Relaxed structures: CsZn4As3

In CsZn4As3, one Cs atom in 4 was replaced by Rb or Ra. All runs used one cell of 32 atoms, in which the atoms and the lattice relaxed.

Rb substituting for Cs in CsZn4As3 (P4/mmm), 1 in 4, relaxed in r2SCAN:
{"group": "I4/mmm", "cell": {"a": 8.331, "c": 21.261}, "sites": [["As", "4d", 0, 0.5, 0.25], ["As", "4e", 0, 0, 0.2515], ["As", "16m", 0.2482, 0.2482, 0.1091], ["Cs", "2b", 0, 0, 0.5], ["Cs", "4c", 0, 0.5, 0], ["Rb", "2a", 0, 0, 0], ["Zn", "16n", 0, 0.249, 0.174], ["Zn", "16n", 0, 0.2514, 0.3278]]}

Rb substituting for Cs in CsZn4As3 (P4/mmm), 1 in 4, relaxed in PBEsol:
{"group": "I4/mmm", "cell": {"a": 8.274, "c": 20.851}, "sites": [["As", "4d", 0, 0.5, 0.25], ["As", "4e", 0, 0, 0.2516], ["As", "16m", 0.2482, 0.2482, 0.1065], ["Cs", "2b", 0, 0, 0.5], ["Cs", "4c", 0, 0.5, 0], ["Rb", "2a", 0, 0, 0], ["Zn", "16n", 0, 0.249, 0.1734], ["Zn", "16n", 0, 0.2514, 0.3285]]}

Ra substituting for Cs in CsZn4As3 (P4/mmm), 1 in 4, relaxed in r2SCAN:
{"group": "I4/mmm", "cell": {"a": 8.47, "c": 20.402}, "sites": [["As", "4d", 0, 0.5, 0.25], ["As", "4e", 0, 0, 0.257], ["As", "16m", 0.2437, 0.2437, 0.1081], ["Cs", "2b", 0, 0, 0.5], ["Cs", "4c", 0, 0.5, 0], ["Ra", "2a", 0, 0, 0], ["Zn", "16n", 0, 0.2458, 0.178], ["Zn", "16n", 0, 0.2561, 0.3301]]}

Ra substituting for Cs in CsZn4As3 (P4/mmm), 1 in 4, relaxed in PBEsol:
{"group": "I4/mmm", "cell": {"a": 8.394, "c": 20.022}, "sites": [["As", "4d", 0, 0.5, 0.25], ["As", "4e", 0, 0, 0.2573], ["As", "16m", 0.2439, 0.2439, 0.1047], ["Cs", "2b", 0, 0, 0.5], ["Cs", "4c", 0, 0.5, 0], ["Ra", "2a", 0, 0, 0], ["Zn", "16n", 0, 0.2454, 0.1766], ["Zn", "16n", 0, 0.2564, 0.331]]}
